Orthorhombic Sc3FeSi2 from first principles

The starting structure is that of Pr3CoGe2 (Pnma), with Co replaced by Fe, Ge replaced by Si, and Pr replaced by Sc.

Method
VASP relaxed the atoms and the lattice in PBE, with PBE PAW potentials (Si, Sc_sv, Fe_pv), a 520 eV cutoff, Gaussian smearing of 0.1 eV and 3×7×3 k-points along the computed cell's own vectors. The spins are collinear and spin–orbit coupling is left out, so no moment has an orbital part. An atom's moment is the part within a sphere round it, so the atoms' moments needn't add up to the cell's. In a test, a search of spin orders like the one below ended with antiparallel spins for three in four known antiferromagnets, and with parallel ones for seven in eight ferromagnets.

Computing times, on virtual CPUs of a shared Intel Xeon server
Method | k-points | Work | Runs | Total CPU time
PBE (VASP) | 3×7×3 | 1 cell of 24 atoms, relaxed | 8 | 15 h
A total includes any relaxation, mostly from another method's geometry, and further runs for band edges, spin states, other properties or references, whose cells and meshes can differ.

A machine-learned potential finds that the relaxed structure, once disturbed, distorts and gains about 13 meV per atom or more. The PBE formation energy is against the pure elements, each relaxed by the same method, and has no fitted corrections. In a test on known compounds, such values lay typically 0.05 eV per atom from measured enthalpies, and over 0.18 in one case of ten. It doesn't show whether the crystal is stable against other compounds.

Structure
The crystal is orthorhombic, Pnma (No. 62), with a = 10.756 Å, b = 4.076 Å, c = 9.627 Å. These and the sites are of the conventional cell, and the computed one has 24 atoms.

Element | Site | Position | Spin moment in PBE (μB)
Si | 4c | 0.0117, 3/4, 0.1533 | 0.00
Si | 4c | 0.1847, 3/4, 0.4927 | 0.00
Sc | 4c | 0.3523, 1/4, 0.4117 | 0.00
Sc | 4c | 0.0479, 1/4, 0.3600 | 0.00
Sc | 4c | 0.2313, 1/4, 0.6883 | 0.00
Fe | 4c | 0.1168, 1/4, 0.1033 | 0.00

Results
Property | Method and value
Net spin moment of the 24-atom cell | PBE gives 0.01 μB
Formation energy | PBE gives −0.628 eV/atom
Volume | PBE gives 17.59 Å³ per atom

In PBE the state given has no atom with a moment of 0.1 μB or more, and no gap or one of under 0.1 eV. Its spins started with sizes of 3 μB on Fe. The crystal was first relaxed from a start with parallel spins, and two other patterns of signs were then tried at that geometry. The first state is the one given. The nearest other had antiparallel spins that cancel, and lay within 1 meV per atom of Fe of it, above or below. So small a difference leaves the true order open. The relaxation kept the symmetry of the atoms and their starting spins. Any distortions of under 0.02 Å were then averaged out.